Relaxed structures: ZrCoNiSi2

A uniaxial stress strained ZrCoNiSi2 along [001]. Positive strain is tensile. The atoms and the rest of the lattice relaxed, so that the only stress is the imposed one.

ZrCoNiSi2 (I-4m2), spin-polarized, relaxed in r2SCAN (our DFT code):
{"group": "I-4m2", "cell": {"a": 3.76, "c": 9.59}, "sites": [["Co", "2c", 0, 0.5, 0.25], ["Ni", "2d", 0, 0.5, 0.75], ["Si", "4e", 0, 0, 0.3778], ["Zr", "2a", 0, 0, 0]]}

ZrCoNiSi2 (I-4m2), spin-polarized, relaxed in AM05 (VASP):
{"group": "I-4m2", "cell": {"a": 3.692, "c": 9.696}, "sites": [["Co", "2c", 0, 0.5, 0.25], ["Ni", "2d", 0, 0.5, 0.75], ["Si", "4e", 0, 0, 0.3804], ["Zr", "2a", 0, 0, 0]]}

ZrCoNiSi2 (I-4m2), spin-polarized, relaxed in OFR2 (VASP):
{"group": "I-4m2", "cell": {"a": 3.724, "c": 9.636}, "sites": [["Co", "2c", 0, 0.5, 0.25], ["Ni", "2d", 0, 0.5, 0.75], ["Si", "4e", 0, 0, 0.3791], ["Zr", "2a", 0, 0, 0]]}

ZrCoNiSi2 (I-4m2), spin-polarized, relaxed in HISS (our DFT code):
{"group": "I-4m2", "cell": {"a": 3.774, "c": 9.543}, "sites": [["Co", "2c", 0, 0.5, 0.25], ["Ni", "2d", 0, 0.5, 0.75], ["Si", "4e", 0, 0, 0.3782], ["Zr", "2a", 0, 0, 0]]}

ZrCoNiSi2 (I-4m2), spin-polarized, relaxed in HSE06 (our DFT code):
{"group": "I-4m2", "cell": {"a": 3.778, "c": 9.578}, "sites": [["Co", "2c", 0, 0.5, 0.25], ["Ni", "2d", 0, 0.5, 0.75], ["Si", "4e", 0, 0, 0.378], ["Zr", "2a", 0, 0, 0]]}

ZrCoNiSi2 (I-4m2), -2% uniaxial strain along [001], spin-polarized, relaxed in r2SCAN (our DFT code):
{"group": "I-4m2", "cell": {"a": 3.787, "c": 9.398}, "sites": [["Co", "2c", 0, 0.5, 0.25], ["Ni", "2d", 0, 0.5, 0.75], ["Si", "4e", 0, 0, 0.3767], ["Zr", "2a", 0, 0, 0]]}

ZrCoNiSi2 (I-4m2), -2% uniaxial strain along [001], spin-polarized, relaxed in PBEsol (our DFT code):
{"group": "I-4m2", "cell": {"a": 3.734, "c": 9.484}, "sites": [["Co", "2c", 0, 0.5, 0.25], ["Ni", "2d", 0, 0.5, 0.75], ["Si", "4e", 0, 0, 0.3785], ["Zr", "2a", 0, 0, 0]]}

ZrCoNiSi2 (I-4m2), -2% uniaxial strain along [001], spin-polarized, relaxed in AM05 (VASP):
{"group": "I-4m2", "cell": {"a": 3.724, "c": 9.502}, "sites": [["Co", "2c", 0, 0.5, 0.25], ["Ni", "2d", 0, 0.5, 0.75], ["Si", "4e", 0, 0, 0.3789], ["Zr", "2a", 0, 0, 0]]}

ZrCoNiSi2 (I-4m2), -2% uniaxial strain along [001], spin-polarized, relaxed in OFR2 (VASP):
{"group": "I-4m2", "cell": {"a": 3.752, "c": 9.444}, "sites": [["Co", "2c", 0, 0.5, 0.25], ["Ni", "2d", 0, 0.5, 0.75], ["Si", "4e", 0, 0, 0.3779], ["Zr", "2a", 0, 0, 0]]}

ZrCoNiSi2 (I-4m2), -2% uniaxial strain along [001], spin-polarized, relaxed in HISS (our DFT code):
{"group": "I-4m2", "cell": {"a": 3.798, "c": 9.352}, "sites": [["Co", "2c", 0, 0.5, 0.25], ["Ni", "2d", 0, 0.5, 0.75], ["Si", "4e", 0, 0, 0.3768], ["Zr", "2a", 0, 0, 0]]}

ZrCoNiSi2 (I-4m2), -2% uniaxial strain along [001], spin-polarized, relaxed in HSE06 (our DFT code):
{"group": "I-4m2", "cell": {"a": 3.802, "c": 9.387}, "sites": [["Co", "2c", 0, 0.5, 0.25], ["Ni", "2d", 0, 0.5, 0.75], ["Si", "4e", 0, 0, 0.3767], ["Zr", "2a", 0, 0, 0]]}

ZrCoNiSi2 (I-4m2), -1% uniaxial strain along [001], spin-polarized, relaxed in r2SCAN (our DFT code):
{"group": "I-4m2", "cell": {"a": 3.773, "c": 9.494}, "sites": [["Co", "2c", 0, 0.5, 0.25], ["Ni", "2d", 0, 0.5, 0.75], ["Si", "4e", 0, 0, 0.3772], ["Zr", "2a", 0, 0, 0]]}

ZrCoNiSi2 (I-4m2), -1% uniaxial strain along [001], spin-polarized, relaxed in PBEsol (our DFT code):
{"group": "I-4m2", "cell": {"a": 3.72, "c": 9.581}, "sites": [["Co", "2c", 0, 0.5, 0.25], ["Ni", "2d", 0, 0.5, 0.75], ["Si", "4e", 0, 0, 0.3792], ["Zr", "2a", 0, 0, 0]]}

ZrCoNiSi2 (I-4m2), -1% uniaxial strain along [001], spin-polarized, relaxed in AM05 (VASP):
{"group": "I-4m2", "cell": {"a": 3.708, "c": 9.599}, "sites": [["Co", "2c", 0, 0.5, 0.25], ["Ni", "2d", 0, 0.5, 0.75], ["Si", "4e", 0, 0, 0.3797], ["Zr", "2a", 0, 0, 0]]}

ZrCoNiSi2 (I-4m2), -1% uniaxial strain along [001], spin-polarized, relaxed in HISS (our DFT code):
{"group": "I-4m2", "cell": {"a": 3.786, "c": 9.448}, "sites": [["Co", "2c", 0, 0.5, 0.25], ["Ni", "2d", 0, 0.5, 0.75], ["Si", "4e", 0, 0, 0.3775], ["Zr", "2a", 0, 0, 0]]}

ZrCoNiSi2 (I-4m2), -1% uniaxial strain along [001], spin-polarized, relaxed in HSE06 (our DFT code):
{"group": "I-4m2", "cell": {"a": 3.79, "c": 9.483}, "sites": [["Co", "2c", 0, 0.5, 0.25], ["Ni", "2d", 0, 0.5, 0.75], ["Si", "4e", 0, 0, 0.3774], ["Zr", "2a", 0, 0, 0]]}

ZrCoNiSi2 (I-4m2), +1% uniaxial strain along [001], spin-polarized, relaxed in r2SCAN (our DFT code):
{"group": "I-4m2", "cell": {"a": 3.748, "c": 9.686}, "sites": [["Co", "2c", 0, 0.5, 0.25], ["Ni", "2d", 0, 0.5, 0.75], ["Si", "4e", 0, 0, 0.3783], ["Zr", "2a", 0, 0, 0]]}

ZrCoNiSi2 (I-4m2), +1% uniaxial strain along [001], spin-polarized, relaxed in PBEsol (our DFT code):
{"group": "I-4m2", "cell": {"a": 3.686, "c": 9.774}, "sites": [["Co", "2c", 0, 0.5, 0.25], ["Ni", "2d", 0, 0.5, 0.75], ["Si", "4e", 0, 0, 0.3808], ["Zr", "2a", 0, 0, 0]]}

ZrCoNiSi2 (I-4m2), +1% uniaxial strain along [001], spin-polarized, relaxed in AM05 (VASP):
{"group": "I-4m2", "cell": {"a": 3.678, "c": 9.793}, "sites": [["Co", "2c", 0, 0.5, 0.25], ["Ni", "2d", 0, 0.5, 0.75], ["Si", "4e", 0, 0, 0.3811], ["Zr", "2a", 0, 0, 0]]}

ZrCoNiSi2 (I-4m2), +1% uniaxial strain along [001], spin-polarized, relaxed in OFR2 (VASP):
{"group": "I-4m2", "cell": {"a": 3.711, "c": 9.733}, "sites": [["Co", "2c", 0, 0.5, 0.25], ["Ni", "2d", 0, 0.5, 0.75], ["Si", "4e", 0, 0, 0.3795], ["Zr", "2a", 0, 0, 0]]}

ZrCoNiSi2 (I-4m2), +1% uniaxial strain along [001], spin-polarized, relaxed in HISS (our DFT code):
{"group": "I-4m2", "cell": {"a": 3.763, "c": 9.639}, "sites": [["Co", "2c", 0, 0.5, 0.25], ["Ni", "2d", 0, 0.5, 0.75], ["Si", "4e", 0, 0, 0.3789], ["Zr", "2a", 0, 0, 0]]}

ZrCoNiSi2 (I-4m2), +1% uniaxial strain along [001], spin-polarized, relaxed in HSE06 (our DFT code):
{"group": "I-4m2", "cell": {"a": 3.766, "c": 9.674}, "sites": [["Co", "2c", 0, 0.5, 0.25], ["Ni", "2d", 0, 0.5, 0.75], ["Si", "4e", 0, 0, 0.3786], ["Zr", "2a", 0, 0, 0]]}

ZrCoNiSi2 (I-4m2), +2% uniaxial strain along [001], spin-polarized, relaxed in r2SCAN (our DFT code):
{"group": "I-4m2", "cell": {"a": 3.735, "c": 9.782}, "sites": [["Co", "2c", 0, 0.5, 0.25], ["Ni", "2d", 0, 0.5, 0.75], ["Si", "4e", 0, 0, 0.3787], ["Zr", "2a", 0, 0, 0]]}

ZrCoNiSi2 (I-4m2), +2% uniaxial strain along [001], spin-polarized, relaxed in PBEsol (our DFT code):
{"group": "I-4m2", "cell": {"a": 3.673, "c": 9.871}, "sites": [["Co", "2c", 0, 0.5, 0.25], ["Ni", "2d", 0, 0.5, 0.75], ["Si", "4e", 0, 0, 0.3813], ["Zr", "2a", 0, 0, 0]]}

ZrCoNiSi2 (I-4m2), +2% uniaxial strain along [001], spin-polarized, relaxed in AM05 (VASP):
{"group": "I-4m2", "cell": {"a": 3.665, "c": 9.89}, "sites": [["Co", "2c", 0, 0.5, 0.25], ["Ni", "2d", 0, 0.5, 0.75], ["Si", "4e", 0, 0, 0.3816], ["Zr", "2a", 0, 0, 0]]}

ZrCoNiSi2 (I-4m2), +2% uniaxial strain along [001], spin-polarized, relaxed in OFR2 (VASP):
{"group": "I-4m2", "cell": {"a": 3.698, "c": 9.829}, "sites": [["Co", "2c", 0, 0.5, 0.25], ["Ni", "2d", 0, 0.5, 0.75], ["Si", "4e", 0, 0, 0.3801], ["Zr", "2a", 0, 0, 0]]}

ZrCoNiSi2 (I-4m2), +2% uniaxial strain along [001], spin-polarized, relaxed in HISS (our DFT code):
{"group": "I-4m2", "cell": {"a": 3.752, "c": 9.734}, "sites": [["Co", "2c", 0, 0.5, 0.25], ["Ni", "2d", 0, 0.5, 0.75], ["Si", "4e", 0, 0, 0.3795], ["Zr", "2a", 0, 0, 0]]}

ZrCoNiSi2 (I-4m2), +2% uniaxial strain along [001], spin-polarized, relaxed in HSE06 (our DFT code):
{"group": "I-4m2", "cell": {"a": 3.755, "c": 9.77}, "sites": [["Co", "2c", 0, 0.5, 0.25], ["Ni", "2d", 0, 0.5, 0.75], ["Si", "4e", 0, 0, 0.3792], ["Zr", "2a", 0, 0, 0]]}

ZrCoNiSi2 (I-4m2), +2% uniaxial strain along [001], other dimensions held, spin-polarized, relaxed in r2SCAN (our DFT code):
{"group": "I-4m2", "cell": {"a": 3.76, "c": 9.782}, "sites": [["Co", "2c", 0, 0.5, 0.25], ["Ni", "2d", 0, 0.5, 0.75], ["Si", "4e", 0, 0, 0.3782], ["Zr", "2a", 0, 0, 0]]}

ZrCoNiSi2 (I-4m2), +2% uniaxial strain along [001], other dimensions held, spin-polarized, relaxed in PBEsol (our DFT code):
{"group": "I-4m2", "cell": {"a": 3.705, "c": 9.871}, "sites": [["Co", "2c", 0, 0.5, 0.25], ["Ni", "2d", 0, 0.5, 0.75], ["Si", "4e", 0, 0, 0.3804], ["Zr", "2a", 0, 0, 0]]}

ZrCoNiSi2 (I-4m2), +2% uniaxial strain along [001], other dimensions held, spin-polarized, relaxed in AM05 (VASP):
{"group": "I-4m2", "cell": {"a": 3.692, "c": 9.89}, "sites": [["Co", "2c", 0, 0.5, 0.25], ["Ni", "2d", 0, 0.5, 0.75], ["Si", "4e", 0, 0, 0.3811], ["Zr", "2a", 0, 0, 0]]}

ZrCoNiSi2 (I-4m2), +2% uniaxial strain along [001], other dimensions held, spin-polarized, relaxed in OFR2 (VASP):
{"group": "I-4m2", "cell": {"a": 3.724, "c": 9.829}, "sites": [["Co", "2c", 0, 0.5, 0.25], ["Ni", "2d", 0, 0.5, 0.75], ["Si", "4e", 0, 0, 0.3795], ["Zr", "2a", 0, 0, 0]]}

ZrCoNiSi2 (I-4m2), +2% uniaxial strain along [001], other dimensions held, spin-polarized, relaxed in HISS (our DFT code):
{"group": "I-4m2", "cell": {"a": 3.774, "c": 9.734}, "sites": [["Co", "2c", 0, 0.5, 0.25], ["Ni", "2d", 0, 0.5, 0.75], ["Si", "4e", 0, 0, 0.3792], ["Zr", "2a", 0, 0, 0]]}

ZrCoNiSi2 (I-4m2), +2% uniaxial strain along [001], other dimensions held, spin-polarized, relaxed in HSE06 (our DFT code):
{"group": "I-4m2", "cell": {"a": 3.778, "c": 9.77}, "sites": [["Co", "2c", 0, 0.5, 0.25], ["Ni", "2d", 0, 0.5, 0.75], ["Si", "4e", 0, 0, 0.3788], ["Zr", "2a", 0, 0, 0]]}
